Computed properties of PbZn4S3Se2 (I4mm)

PbZn4S3Se2 was built from PbCd4S3Se2 (I4mm; itself made from CdS by substitution) by replacing Cd by Zn.

The geometry is from r2SCAN (VASP, 450 eV cutoff) under symmetry constraints. Values from PBEsol (VASP) and the machine-learned potential PET-OMAD-S follow a separate relaxation.

Computing times, on virtual CPUs of a shared Intel Xeon server
Method | k-points | One run
r2SCAN (VASP) | 7×7×7 | 4.7 min on 4 CPUs
PBEsol (VASP) | 7×7×7 | 3.1 min on 1 CPU
r2SCAN-L (VASP) | 7×7×7 | 5.8 min on 2 CPUs
HSE06 (VASP) | 8×8×8 | 1.7 h on 16 CPUs
PET-OMAD-S | n/a | under 1 s on 1 CPU
One run is the wall time to compute the 10-atom cell from scratch, at fixed geometry with those k-points, plus any analysis of its bands, orbitals and charges, which differs between methods. HSE06 (VASP) takes its exact exchange from every second k-point along each axis.

An atom moved by 1.0 Å as the cell relaxed, so its bonds may not be those that it was built with. The cell's proportions changed by 34% as it relaxed. A machine-learned potential finds that this structure, once disturbed, distorts and gains at least 188 meV per atom. The formation energy's elemental references include the S8 molecule. The density of states is a broadened average over interpolated bands, and can be 20% or more from the value at the Fermi level itself.

Property | r2SCAN | PBEsol | PET-OMAD-S
Formation energy (eV/atom) | −0.565 | −0.437 | −0.445
Volume per atom (Å³) | 20.68 | 20.14 | 20.06
Density of states at E_F (states/eV per atom) | 0.08 | 0.11 | n/a

It has no band gap in r2SCAN, and the states at the Fermi level are mainly Se p and Zn s. It has none in HSE06 either.

At 0 K, PET-OMAD-S finds it unstable against strain.

The crystal is tetragonal (I4mm). Its primitive cell in POSCAR format:
PbZn4S3Se2
1.0
0 -3.5476 0
-3.5476 0 0
1.7738 -1.7738 -16.4326
S Se Zn Pb
3 2 4 1
Direct
0.0761 0.9239 0.8477
0.9035 0.0965 0.1929
0.4898 0.5102 0.0203
0.6658 0.3342 0.6683
0.3101 0.6899 0.3797
0.005 0.995 0.99
0.5882 0.4118 0.8237
0.8329 0.1671 0.3342
0.4184 0.5816 0.1631
0.21 0.79 0.5799